Relaxed structures: BaCaCd2Bi4

In BaCaCd2Bi4, every Cd atom was replaced by Al, Zn or Hg. Each began in the structure of BaCaCd2Bi4, and the atoms and the lattice relaxed within its symmetry.

BaCaHg2Bi4 (Imma), relaxed in r2SCAN (VASP):
{"group": "Imma", "cell": {"a": 6.954, "b": 6.983, "c": 20.624}, "sites": [["Ba", "4e", 0, 0.25, 0.6226], ["Bi", "4e", 0, 0.25, 0.411], ["Bi", "4e", 0, 0.25, 0.8994], ["Bi", "8g", 0.25, 0.0344, 0.25], ["Ca", "4e", 0, 0.25, 0.1212], ["Hg", "8f", 0.2324, 0, 0]]}

BaCaZn2Bi4 (Imma), held on the lattice of BaCaCd2Bi4, relaxed in PBEsol (VASP):
{"group": "Imma", "cell": {"a": 6.59, "b": 6.6, "c": 22.129}, "sites": [["Ba", "4e", 0, 0.25, 0.6263], ["Bi", "4e", 0, 0.25, 0.3273], ["Bi", "4e", 0, 0.25, 0.8253], ["Bi", "8f", 0.2405, 0, 0], ["Ca", "4e", 0, 0.25, 0.1205], ["Zn", "8g", 0.25, 0.0054, 0.25]]}
